Relaxed structures: Sn2Ge2SeTe3

The amount of Br in Sn2Ge2SeTe3 was varied, by putting it in place of one Te atom (site 3 of 3) in cells of 32 and 16 atoms. In each cell the atoms and the lattice relaxed.

Sn2Ge2SeTe3 (Cm), relaxed in r2SCAN (VASP):
{"group": "Cm", "cell": {"a": 15.1, "b": 4.278, "c": 7.407, "beta": 98.29}, "sites": [["Ge", "2a", 0.0227, 0, 0.0037], ["Ge", "2a", 0.2702, 0, 0.7515], ["Se", "2a", 0.1077, 0, 0.3373], ["Sn", "2a", 0.013, 0.5, 0.4785], ["Sn", "2a", 0.2554, 0.5, 0.2442], ["Te", "2a", 0.118, 0.5, 0.8608], ["Te", "2a", 0.3665, 0, 0.0971], ["Te", "2a", 0.3676, 0.5, 0.6219]]}

Br substituting for Te (site 3 of 3) in Sn2Ge2SeTe3 (Cm), 8.33% Br, relaxed in r2SCAN (VASP):
32
Lattice="-7.5172 -6.3979 -0.4163 -6.139 2.1617 -7.6833 8.9605 -2.174 -6.8514" pbc="T T T"
Te 0.755 -2.1 -13.952
Sn -1.281 -4.333 -13
Se -3.533 -6.455 -12.438
Sn -5.195 -4.283 -11.445
Sn 2.358 -2.224 -10.996
Te -0.075 -4.283 -10.231
Te -0.041 0.028 -10.134
Ge -9.221 -4.304 -9.678
Ge -1.692 -2.189 -9.273
Ge -1.695 -6.437 -9.244
Te -4.097 -4.237 -8.62
Te -4.161 0.003 -8.584
Te 3.403 -2.106 -8.163
Ge -5.732 -6.374 -7.609
Ge -5.754 -2.157 -7.611
Ge -5.985 1.926 -7.554
Te -8.247 -4.245 -7.061
Ge 1.605 -4.071 -7.123
Te -0.665 -6.409 -6.691
Te -0.642 -2.164 -6.704
Sn -2.581 -4.307 -5.679
Sn -2.63 0.011 -5.671
Sn 4.95 -2.145 -5.269
Se -4.909 -6.376 -5.133
Se -4.925 -2.132 -5.131
Se 2.543 -4.226 -4.742
Sn -6.572 -4.278 -4.233
Sn 0.919 -2.146 -3.721
Te -1.44 -4.265 -2.873
Te -1.468 0.027 -2.879
Ge -3.087 -2.091 -2.017
Br -5.587 -4.221 -1.473

Br substituting for Te (site 3 of 3) in Sn2Ge2SeTe3 (Cm), 8.33% Br, relaxed in PBEsol (GPAW):
32
Lattice="-7.1333 -6.2951 -0.2775 -5.7015 2.1377 -7.5242 8.6348 -2.1385 -6.9562" pbc="T T T"
Te 1.025 -2.077 -13.908
Sn -1.04 -4.239 -12.833
Se -3.046 -6.315 -12.229
Se -3.053 -2.057 -12.239
Sn -4.79 -4.201 -11.246
Sn 2.372 -2.173 -10.967
Te 0.175 -4.214 -10.079
Te 0.185 0.033 -10.013
Ge -8.722 -4.243 -9.528
Ge -1.594 -6.346 -9.17
Ge -1.619 -2.139 -9.221
Te -3.684 -4.172 -8.469
Te -3.702 0.032 -8.478
Te 3.45 -2.09 -8.183
Ge -5.445 -6.289 -7.463
Ge -5.453 -2.097 -7.498
Ge -5.595 2.009 -7.445
Ge 1.581 -4.118 -7.167
Te -7.59 -4.165 -6.9
Te -0.422 -6.307 -6.65
Te -0.43 -2.098 -6.671
Sn -2.408 -4.233 -5.567
Sn -2.466 0.035 -5.583
Sn 4.715 -2.133 -5.297
Se -4.483 -2.074 -4.976
Se -4.46 -6.278 -4.945
Sn -6.223 -4.18 -4.09
Sn 0.905 -2.128 -3.729
Te -1.254 -4.188 -2.772
Te -1.282 0.028 -2.798
Ge -3.021 -2.024 -2.021
Br -5.179 -4.16 -1.265

Br substituting for Te (site 3 of 3) in Sn2Ge2SeTe3 (Cm), 16.7% Br, relaxed in r2SCAN (VASP) (doubtful: the cells may differ in a second way, such as a distortion that only some of them made, so their differences needn't come from the stated change):
16
Lattice="-7.0516 2.3493 -0.2896 -0.1321 8.9372 -0.3282 1.5829 -4.2062 -7.3337" pbc="T T T"
Ge -5.618 7.136 -7.806
Ge -5.339 2.421 -7.674
Te -0.418 2.652 -6.969
Te -0.273 -1.918 -6.773
Sn -2.472 4.6 -5.899
Sn -2.442 0.205 -5.722
Se -4.527 7.198 -5.452
Se -4.369 2.485 -5.203
Sn -6.169 4.567 -4.208
Sn -6.082 0.21 -4.022
Te -1.289 4.582 -3.071
Te -1.192 0.275 -2.978
Ge -3.107 6.59 -2.182
Ge -2.845 2.364 -2.103
Br -5.192 9.091 -1.606
Te -5.085 4.721 -1.413

Br substituting for Te (site 3 of 3) in Sn2Ge2SeTe3 (Cm), 16.7% Br, relaxed in PBEsol (GPAW):
16
Lattice="-6.9538 2.1331 -0.1038 -0.017 8.4626 -0.0534 1.6324 -4.1884 -7.365" pbc="T T T"
Ge -5.214 2.122 -7.469
Ge -5.256 -2.009 -7.408
Te -0.183 -2.051 -6.755
Te -0.235 2.164 -6.789
Sn -2.284 0.038 -5.568
Sn -2.283 4.262 -5.647
Se -4.174 2.16 -4.857
Se -4.2 6.405 -4.921
Sn -6 0.049 -3.96
Sn -5.999 4.24 -3.93
Te -1.17 4.251 -2.782
Te -1.107 0.032 -2.746
Ge -2.998 2.176 -2.102
Ge -3.002 6.296 -2.022
Br -4.984 8.493 -1.161
Te -4.954 4.255 -1.122
